Relaxed structures: GeSi5N8

In GeSi5N8, every Ge atom was replaced by C, Zr or Hf. Each began in the structure of GeSi5N8, and the atoms and the lattice relaxed within its symmetry.

ZrSi5N8 (I-4), held on the lattice of GeSi5N8, relaxed in PBEsol (VASP):
{"group": "I-4", "cell": {"a": 6.5, "c": 6.547}, "sites": [["N", "8g", 0.0331, 0.2278, 0.1444], ["N", "8g", 0.0365, 0.2513, 0.5842], ["Si", "2a", 0, 0, 0], ["Si", "8g", 0.1105, 0.7519, 0.3708], ["Zr", "2d", 0, 0.5, 0.75]]}
